Trigonal NaBaGaF6 from first principles

NaBaGaF6 was modelled from LiBaGaF6 (P-31c; itself made from LiCaAlF6 by substitution) by rearranging the Li and Ga atoms into a pattern of space group P312, then replacing Li by Na.

How was it computed?
The geometry is from PBE (VASP, 520 eV cutoff) under symmetry constraints. Single-point runs followed with r2SCAN+D3(BJ) (GPAW). Values from the machine-learned potential PET-MAD-S 1.6 follow a separate relaxation.

Computing times, on virtual CPUs of a shared server
Method | k-points | One run
PBE (VASP) | 6×6×5 | not given
r2SCAN+D3(BJ) (GPAW) | 6×6×5 | 4.7 min on 2 CPUs
PET-MAD-S 1.6 | n/a | under 1 s on 1 CPU
One run is the wall time to compute the 9-atom cell from scratch, at fixed geometry with those k-points, plus any analysis of its bands, orbitals and charges, which differs between methods.

Where are the atoms?
The crystal is trigonal, P312 (No. 149), with a = 5.662 Å, c = 5.453 Å. Its sites are Na 1d (1/3, 2/3, 1/2); Ga 1f (2/3, 1/3, 1/2); F 6l (0.3919, 0.0476, 0.296); Ba 1a (0, 0, 0). Ba has 6 F at 2.65 Å; Na has 6 F at 2.30 Å; Ga has 6 F at 1.94 Å.

What is known of its stability?
At 0 K, PBE finds no imaginary vibration at the zone centre.

What does the calculation predict?
Property | PBE | PET-MAD-S 1.6 | r2SCAN+D3(BJ)
Band gap (eV) | 5.98 | n/a | 6.73
Formation energy (eV/atom) | −3.117 | −3.419 | n/a
Volume per atom (Å³) | 16.82 | 16.07 | n/a
Bulk modulus (GPa) | 48 | 52 | n/a
Shear modulus (GPa) | 21 | 21 | n/a
Highest TO phonon at Γ (cm⁻¹) | 496 | 531 | n/a

In PBE the gap is nearly direct; the valence edge is mainly F p.